Relaxed structures: TiCrN

In TiCrN, a fraction x of the N atoms was replaced by C. Every composition used one cell of 12 atoms with 4 of these sites, and the atoms and the lattice relaxed.

TiCrN (P4/nmm), relaxed in SCAN+rVV10 (VASP):
{"group": "P4/nmm", "origin": 2, "cell": {"a": 2.928, "c": 7.131}, "sites": [["Cr", "2c", 0.25, 0.25, 0.9225], ["N", "2c", 0.25, 0.25, 0.6417], ["Ti", "2c", 0.25, 0.25, 0.3373]]}

TiCrN (P4/nmm), relaxed in HSE06 (our DFT code):
{"group": "P4/nmm", "origin": 2, "cell": {"a": 2.914, "c": 7.122}, "sites": [["Cr", "2c", 0.25, 0.25, 0.9217], ["N", "2c", 0.25, 0.25, 0.6406], ["Ti", "2c", 0.25, 0.25, 0.3381]]}

Ti4Cr4CN3 (I4mm), relaxed in PBEsol (our DFT code):
{"group": "I4mm", "cell": {"a": 4.193, "c": 13.984}, "sites": [["C", "2a", 0, 0, 0.9245], ["Cr", "2a", 0, 0, 0.2891], ["Cr", "2a", 0, 0, 0.7879], ["Cr", "4b", 0, 0.5, 0.2105], ["N", "2a", 0, 0, 0.4274], ["N", "4b", 0, 0.5, 0.0733], ["Ti", "2a", 0, 0, 0.0752], ["Ti", "2a", 0, 0, 0.5754], ["Ti", "4b", 0, 0.5, 0.4264]]}

Ti4Cr4CN3 (I4mm), relaxed in r2SCAN+rVV10 (our DFT code):
{"group": "I4mm", "cell": {"a": 4.207, "c": 14.053}, "sites": [["C", "2a", 0, 0, 0.9246], ["Cr", "2a", 0, 0, 0.2886], ["Cr", "2a", 0, 0, 0.7879], ["Cr", "4b", 0, 0.5, 0.2108], ["N", "2a", 0, 0, 0.4282], ["N", "4b", 0, 0.5, 0.0728], ["Ti", "2a", 0, 0, 0.0755], ["Ti", "2a", 0, 0, 0.5773], ["Ti", "4b", 0, 0.5, 0.4254]]}

Ti2Cr2CN (Imma), relaxed in PBEsol (our DFT code):
{"group": "Imma", "cell": {"a": 4.214, "b": 4.217, "c": 13.986}, "sites": [["C", "4e", 0, 0.25, 0.5759], ["Cr", "4e", 0, 0.25, 0.2111], ["Cr", "4e", 0, 0.25, 0.7126], ["N", "4e", 0, 0.25, 0.0736], ["Ti", "4e", 0, 0.25, 0.4252], ["Ti", "4e", 0, 0.25, 0.9268]]}

Ti2Cr2CN (Imma), relaxed in SCAN+rVV10 (VASP):
{"group": "Imma", "cell": {"a": 4.222, "b": 4.224, "c": 14.053}, "sites": [["C", "4e", 0, 0.25, 0.0758], ["Cr", "4e", 0, 0.25, 0.2134], ["Cr", "4e", 0, 0.25, 0.7123], ["N", "4e", 0, 0.25, 0.573], ["Ti", "4e", 0, 0.25, 0.4258], ["Ti", "4e", 0, 0.25, 0.9249]]}

Ti2Cr2CN (Imma), relaxed in r2SCAN+rVV10 (our DFT code):
{"group": "Imma", "cell": {"a": 4.234, "b": 4.236, "c": 14.038}, "sites": [["C", "4e", 0, 0.25, 0.0759], ["Cr", "4e", 0, 0.25, 0.2126], ["Cr", "4e", 0, 0.25, 0.7114], ["N", "4e", 0, 0.25, 0.5732], ["Ti", "4e", 0, 0.25, 0.4259], ["Ti", "4e", 0, 0.25, 0.925]]}

Ti2Cr2CN (Imma), relaxed in HSE06 (our DFT code):
{"group": "Imma", "cell": {"a": 4.213, "b": 4.216, "c": 13.98}, "sites": [["C", "4e", 0, 0.25, 0.6738], ["Cr", "4e", 0, 0.25, 0.0382], ["Cr", "4e", 0, 0.25, 0.5372], ["N", "4e", 0, 0.25, 0.1773], ["Ti", "4e", 0, 0.25, 0.3241], ["Ti", "4e", 0, 0.25, 0.8244]]}

Ti4Cr4C3N (I4mm), relaxed in PBEsol (our DFT code):
{"group": "I4mm", "cell": {"a": 4.241, "c": 13.975}, "sites": [["C", "2a", 0, 0, 0.5765], ["C", "4b", 0, 0.5, 0.4239], ["Cr", "2a", 0, 0, 0.2112], ["Cr", "2a", 0, 0, 0.7129], ["Cr", "4b", 0, 0.5, 0.2873], ["N", "2a", 0, 0, 0.0745], ["Ti", "2a", 0, 0, 0.4257], ["Ti", "2a", 0, 0, 0.9284], ["Ti", "4b", 0, 0.5, 0.0742]]}

Ti4Cr4C3N (I4mm), relaxed in r2SCAN+rVV10 (our DFT code):
{"group": "I4mm", "cell": {"a": 4.265, "c": 14.014}, "sites": [["C", "2a", 0, 0, 0.5766], ["C", "4b", 0, 0.5, 0.424], ["Cr", "2a", 0, 0, 0.2114], ["Cr", "2a", 0, 0, 0.7129], ["Cr", "4b", 0, 0.5, 0.2873], ["N", "2a", 0, 0, 0.0742], ["Ti", "2a", 0, 0, 0.4255], ["Ti", "2a", 0, 0, 0.928], ["Ti", "4b", 0, 0.5, 0.0745]]}

TiCrC (P4/nmm), relaxed in r2SCAN (our DFT code) (doubtful):
{"group": "P4/nmm", "origin": 2, "cell": {"a": 3.036, "c": 7.043}, "sites": [["C", "2c", 0.25, 0.25, 0.6557], ["Cr", "2c", 0.25, 0.25, 0.9259], ["Ti", "2c", 0.25, 0.25, 0.353]]}

TiCrC (P4/nmm), relaxed in PBEsol (our DFT code):
{"group": "P4/nmm", "origin": 2, "cell": {"a": 3.012, "c": 7.008}, "sites": [["C", "2c", 0.25, 0.25, 0.6555], ["Cr", "2c", 0.25, 0.25, 0.9262], ["Ti", "2c", 0.25, 0.25, 0.3531]]}

TiCrC (P4/nmm), relaxed in SCAN+rVV10 (VASP):
{"group": "P4/nmm", "origin": 2, "cell": {"a": 3.023, "c": 7.026}, "sites": [["C", "2c", 0.25, 0.25, 0.3444], ["Cr", "2c", 0.25, 0.25, 0.0723], ["Ti", "2c", 0.25, 0.25, 0.6474]]}

TiCrC (P4/nmm), relaxed in r2SCAN+rVV10 (our DFT code):
{"group": "P4/nmm", "origin": 2, "cell": {"a": 3.03, "c": 7.028}, "sites": [["C", "2c", 0.25, 0.25, 0.6556], ["Cr", "2c", 0.25, 0.25, 0.926], ["Ti", "2c", 0.25, 0.25, 0.3527]]}

TiCrC (P4/nmm), relaxed in HSE06 (our DFT code):
{"group": "P4/nmm", "origin": 2, "cell": {"a": 3.021, "c": 6.98}, "sites": [["C", "2c", 0.25, 0.25, 0.3432], ["Cr", "2c", 0.25, 0.25, 0.0738], ["Ti", "2c", 0.25, 0.25, 0.6468]]}
